Relaxed structures from a DFT study of S on O's site in WO3 (P21/c)

They can include metastable forms and reference structures, such as a clean host or a free molecule. Learned potentials proposed many of the starting structures, and made any amorphous part.

A periodic cell (O47SW16, charge +2), relaxed in DD-RSH-CAM:
64
Lattice="0 -10.3897 0 10.5708 0 0.0118 5.0934 -5.1948 7.7434" pbc="T T T"
O 9.28 -6.748 0.036
O 9.061 -1.562 0.04
O 3.676 -6.835 0.131
O 6.693 -3.563 0.07
O 10.5 -10.302 1.284
W 1.287 -9.216 1.493
O 2.634 -10.396 1.618
O 5.216 -10.34 1.701
W 6.489 -9.107 1.657
O 5.199 -5.162 1.715
O 10.495 -5.153 1.731
W 1.235 -3.944 1.653
O 7.896 -5.187 1.816
O 7.893 -10.369 1.878
O 2.587 -5.237 1.918
W 6.526 -4.061 1.876
O 5.282 -7.697 2.008
O 10.65 -2.462 1.956
W 9.176 -1.317 1.961
O 7.927 -7.807 2.12
O 10.645 -7.796 2.115
O 2.677 -2.651 2.108
O 5.371 -2.51 2.138
W 3.937 -11.789 2.185
W 9.261 -6.637 2.206
O 2.593 -7.923 2.347
W 3.78 -6.623 2.264
O 8.017 -2.565 2.342
O 9.829 -10.959 3.682
O 6.395 -9.259 3.821
O 6.448 -4.202 3.83
O 11.679 -4.039 3.835
O 3.872 -11.417 3.865
S 11.355 -10.387 3.876
O 9.233 -6.304 3.899
O 3.984 -6.312 3.96
O 7.752 -12.915 5.422
W 6.482 -9.035 5.522
W 11.749 -3.808 5.535
O 5.05 -13.083 5.575
O 13.012 -12.947 5.616
O 10.29 -7.955 5.645
O 12.943 -7.809 5.552
O 7.704 -7.744 5.592
W 6.493 -3.745 5.551
O 10.3 -13.02 5.706
O 5.019 -7.898 5.749
O 7.826 -10.407 5.823
O 13.071 -5.204 5.861
O 5.211 -10.485 5.989
O 13.094 -10.359 6.031
W 11.702 -8.966 5.983
W 14.435 -6.409 6.038
O 10.467 -5.259 5.986
O 7.782 -5.163 5.963
W 14.396 -11.6 6.091
W 9.088 -6.394 6.061
O 5.17 -5.252 6.105
W 9.108 -11.642 6.244
O 10.406 -10.483 6.464
O 6.565 -13.875 7.584
O 11.744 -14.092 7.7
O 6.506 -8.96 7.698
O 9.077 -6.751 7.744

A periodic cell (O47SW16), relaxed in DD-RSH-CAM:
64
Lattice="0 -10.3897 0 10.5708 0 0.0118 5.0934 -5.1948 7.7434" pbc="T T T"
O 4.037 -1.518 0.023
O 9.17 -1.523 0.018
O 3.792 -6.779 0.053
O 9.4 -6.805 0.072
O 6.626 -3.569 0.071
O 2.565 -10.445 1.535
O 10.415 -10.281 1.544
W 1.267 -9.212 1.508
W 6.534 -9.149 1.665
O 5.134 -5.11 1.711
W 1.246 -3.952 1.66
O 7.819 -10.433 1.809
O 5.149 -10.279 1.758
O 7.832 -5.273 1.755
O 2.53 -5.24 1.82
O 10.432 -5.095 1.78
W 6.545 -4.046 1.767
O 5.346 -7.659 2.039
O 10.641 -2.453 2.044
O 7.978 -7.862 2.096
O 2.668 -2.645 2.077
W 3.938 -11.774 2.194
W 9.173 -11.763 2.205
O 2.651 -7.913 2.158
O 10.682 -7.731 2.166
W 3.858 -6.609 2.192
W 9.266 -6.625 2.21
O 7.972 -2.67 2.215
O 5.347 -2.485 2.189
O 6.472 -9.248 3.821
O 6.484 -4.201 3.811
O 11.76 -4.029 3.841
O 3.81 -11.392 3.878
O 9.258 -11.407 3.896
S 11.791 -9.987 3.93
O 3.915 -6.289 3.891
O 9.185 -6.286 3.903
O 5.002 -13.112 5.535
O 7.692 -12.897 5.512
W 6.459 -8.985 5.527
W 6.452 -3.766 5.511
W 11.754 -3.768 5.546
O 7.685 -7.691 5.649
O 12.954 -7.683 5.604
O 10.301 -13.065 5.679
O 12.979 -12.851 5.668
O 4.997 -7.913 5.662
O 10.291 -7.901 5.663
W 11.739 -8.948 5.808
O 5.273 -10.512 5.949
O 7.842 -10.317 5.913
O 13.139 -5.098 5.918
O 5.244 -5.291 6.033
O 10.529 -5.267 5.961
O 7.842 -5.113 5.992
W 9.115 -11.583 6.125
W 14.412 -11.574 6.138
W 9.121 -6.373 6.075
W 14.411 -6.385 6.075
O 10.476 -10.483 6.316
O 13.206 -10.293 6.283
O 6.424 -13.908 7.59
O 11.708 -14.081 7.705
O 6.41 -8.908 7.698

A periodic cell (O47SW16, charge +1, net moment 1 μB), relaxed in DD-RSH-CAM:
64
Lattice="0 -10.3897 0 10.5708 0 0.0118 5.0934 -5.1948 7.7434" pbc="T T T"
O 3.786 -6.766 0.047
O 9.166 -1.504 0.011
O 9.378 -6.773 0.053
O 6.633 -3.544 0.094
O 2.566 -10.449 1.521
W 1.276 -9.218 1.515
O 10.431 -10.285 1.571
O 5.153 -10.294 1.735
W 6.522 -9.148 1.651
O 5.144 -5.113 1.73
W 1.233 -3.951 1.653
O 7.825 -10.431 1.814
O 2.534 -5.252 1.831
O 7.828 -5.267 1.765
O 10.436 -5.116 1.776
W 6.542 -4.069 1.871
O 5.331 -7.665 2.011
O 10.633 -2.465 2.017
O 7.978 -7.857 2.076
O 2.672 -2.654 2.058
W 3.938 -11.786 2.175
W 9.161 -11.76 2.2
O 2.642 -7.935 2.191
O 10.679 -7.752 2.186
W 3.832 -6.618 2.198
W 9.275 -6.641 2.211
O 7.969 -2.673 2.233
O 5.351 -2.494 2.191
O 6.462 -9.239 3.814
O 6.493 -4.207 3.829
O 11.751 -4.022 3.832
O 3.798 -11.383 3.852
O 9.291 -11.391 3.888
O 3.934 -6.301 3.895
O 9.166 -6.291 3.901
S 11.801 -10.102 3.951
O 4.992 -13.099 5.512
O 7.679 -12.874 5.509
W 6.466 -8.989 5.518
W 11.753 -3.775 5.536
W 6.443 -3.731 5.545
O 10.293 -7.94 5.609
O 7.682 -7.677 5.635
O 12.946 -7.689 5.616
O 10.292 -13.071 5.686
O 12.976 -12.855 5.661
O 4.999 -7.908 5.671
O 5.261 -10.511 5.933
O 7.848 -10.312 5.894
O 10.534 -5.291 5.933
O 13.153 -5.104 5.888
W 11.725 -8.877 5.99
O 7.855 -5.076 6.014
W 9.126 -11.583 6.122
W 14.401 -11.57 6.115
W 14.445 -6.369 6.069
W 9.089 -6.348 6.054
O 5.269 -5.274 6.055
O 13.189 -10.271 6.2
O 10.483 -10.471 6.311
O 6.416 -13.887 7.589
O 11.712 -14.101 7.69
O 6.414 -8.928 7.691
O 9.143 -6.736 7.736

A periodic cell (O47SW16, charge +6), relaxed in r2SCAN:
64
Lattice="0 -10.3897 0 10.5708 0 0.0118 5.0934 -5.1948 7.7434" pbc="T T T"
O 3.788 -6.962 0.014
O 9.202 -1.699 0.025
O 3.991 -1.571 0.025
O 6.578 -3.298 0.067
O 10.336 -10.193 1.499
W 1.074 -8.987 1.525
W 6.532 -9.281 1.642
O 7.699 -5.256 1.567
O 5.131 -5.029 1.594
W 1.282 -4.099 1.648
O 7.776 -10.596 1.747
O 2.384 -10.378 1.701
O 10.333 -5.056 1.742
O 5.076 -10.379 1.759
O 2.392 -5.608 1.762
W 6.574 -3.709 2.023
O 7.876 -7.898 2.078
O 5.175 -7.802 2.052
O 10.577 -7.628 2.131
O 2.714 -2.779 2.067
O 10.714 -2.464 2.082
W 9.347 -11.711 2.224
W 3.676 -11.631 2.172
W 8.96 -6.451 2.162
W 4.113 -6.361 2.162
O 5.342 -2.474 2.29
O 8.049 -2.733 2.355
O 2.29 -8.205 3.032
O 6.55 -9.371 3.81
O 6.498 -4.412 3.839
O 11.849 -4.187 3.822
O 3.695 -11.385 3.907
O 9.414 -11.331 3.921
O 8.975 -6.151 3.889
O 4.073 -6.122 3.904
S 12.09 -7.404 4.141
O 10.993 -8.487 4.652
O 4.871 -13.324 5.442
O 7.532 -12.821 5.377
O 12.986 -7.662 5.398
W 6.538 -9.042 5.516
W 11.768 -3.862 5.54
O 10.194 -13.271 5.587
O 12.85 -12.805 5.648
O 5.066 -7.971 5.597
O 7.851 -7.717 5.575
W 6.413 -3.881 5.561
O 5.374 -10.668 5.904
O 10.692 -5.643 5.855
W 3.95 -11.753 6.005
O 8.007 -10.315 5.975
O 13.317 -5.079 5.984
W 8.988 -11.823 6.058
O 13.332 -10.162 6.104
W 14.534 -6.41 6.115
W 9.012 -6.28 6.085
W 11.797 -9.333 6.24
O 8.03 -4.818 6.21
O 10.65 -10.643 6.303
O 5.492 -5.406 6.25
O 6.413 -13.697 7.608
O 11.636 -14.195 7.653
O 14.415 -12.003 7.732
O 6.465 -8.986 7.67

A periodic cell (O47SW16, charge +5, atomic moments summing to 0.7 μB), relaxed in r2SCAN:
64
Lattice="0 -10.3897 0 10.5708 0 0.0118 5.0934 -5.1948 7.7434" pbc="T T T"
O 9.333 -6.85 0.047
O 3.777 -6.939 0.051
O 4.023 -1.634 0.067
O 6.746 -3.323 0.174
O 10.32 -10.182 1.44
W 1.212 -9.165 1.502
O 5.085 -4.883 1.56
W 1.115 -3.88 1.636
O 5.023 -10.245 1.702
W 6.386 -9.063 1.654
O 2.399 -5.421 1.728
O 7.742 -5.382 1.718
O 10.325 -5.087 1.706
O 7.701 -10.586 1.782
O 2.394 -10.466 1.812
O 5.324 -7.587 2.046
O 10.672 -2.383 2.035
O 8.042 -7.992 2.139
W 3.995 -6.18 2.136
W 6.756 -3.951 2.096
O 2.739 -2.806 2.106
W 3.95 -11.861 2.214
W 9.147 -11.579 2.21
W 9.268 -6.675 2.23
O 10.799 -7.75 2.342
O 5.463 -2.451 2.325
O 8.107 -2.797 2.445
O 2.724 -8.016 2.656
O 6.455 -9.358 3.799
O 11.733 -4.162 3.791
O 3.82 -11.45 3.918
O 9.356 -11.201 3.893
O 9.164 -6.259 3.916
O 4.065 -5.993 3.875
O 6.449 -4.449 3.874
S 3.062 -8.717 3.975
O 12.984 -7.844 5.145
O 7.657 -12.903 5.386
O 4.993 -13.198 5.542
W 6.49 -9.026 5.515
O 4.981 -7.907 5.544
W 11.753 -3.847 5.505
O 10.259 -13.103 5.58
O 12.955 -12.889 5.594
O 10.402 -8.004 5.589
O 7.727 -7.72 5.567
W 6.459 -3.853 5.623
O 13.144 -5.177 5.932
O 5.257 -10.547 5.985
O 7.882 -10.344 5.984
O 13.126 -10.26 6.038
O 10.565 -5.348 6.021
W 9.032 -11.746 6.107
W 14.418 -11.659 6.083
W 9.137 -6.437 6.099
W 14.483 -6.385 6.111
O 7.895 -5.102 6.071
W 11.618 -9.122 6.288
O 5.324 -5.312 6.319
O 10.556 -10.545 6.41
O 6.569 -13.776 7.619
O 11.678 -14.036 7.68
O 6.373 -8.844 7.653
O 14.189 -6.89 7.752

A periodic cell (O47SW16, charge +4), relaxed in r2SCAN:
64
Lattice="0 -10.3897 0 10.5708 0 0.0118 5.0934 -5.1948 7.7434" pbc="T T T"
O 3.811 -6.932 0.05
O 3.998 -1.63 0.044
O 9.351 -6.879 0.065
O 6.688 -3.351 0.052
O 9.177 -1.676 0.052
W 1.236 -9.095 1.529
O 10.357 -10.165 1.552
O 7.729 -5.336 1.634
O 5.082 -4.962 1.584
W 1.211 -4.007 1.649
O 7.741 -10.564 1.736
O 5.045 -10.282 1.687
W 6.482 -9.191 1.656
O 2.4 -5.458 1.728
O 10.308 -5.058 1.711
O 2.432 -10.414 1.762
W 6.718 -3.898 1.933
O 5.278 -7.666 2.117
O 2.705 -2.775 2.114
O 10.681 -2.411 2.117
W 3.912 -11.823 2.211
W 9.271 -11.646 2.219
O 7.967 -7.936 2.173
W 9.203 -6.629 2.228
W 4.056 -6.31 2.189
O 10.702 -7.702 2.305
O 8.062 -2.752 2.338
O 5.406 -2.462 2.274
O 2.555 -7.971 2.736
O 6.483 -9.396 3.814
O 6.494 -4.379 3.807
O 11.79 -4.195 3.818
O 3.8 -11.42 3.917
O 9.318 -11.271 3.917
O 9.113 -6.183 3.913
O 4.07 -6.015 3.912
S 2.773 -8.755 4.115
O 13.02 -7.683 5.321
O 7.616 -12.856 5.415
O 4.963 -13.234 5.498
W 6.483 -9.016 5.521
O 10.327 -8.034 5.507
W 6.424 -3.876 5.547
W 11.752 -3.83 5.528
O 10.236 -13.169 5.573
O 12.93 -12.841 5.61
O 4.992 -7.936 5.578
O 7.688 -7.669 5.563
O 5.34 -10.607 5.993
O 7.956 -10.285 6.024
O 10.64 -5.41 6.018
O 13.236 -5.093 6.023
W 8.998 -11.758 6.094
W 14.433 -11.64 6.111
W 11.597 -9.132 6.1
W 9.129 -6.403 6.083
W 14.482 -6.39 6.133
O 7.968 -5.018 6.072
O 10.63 -10.621 6.23
O 13.24 -10.227 6.169
O 5.418 -5.363 6.239
O 6.501 -13.772 7.621
O 11.675 -14.028 7.692
O 6.399 -8.866 7.68
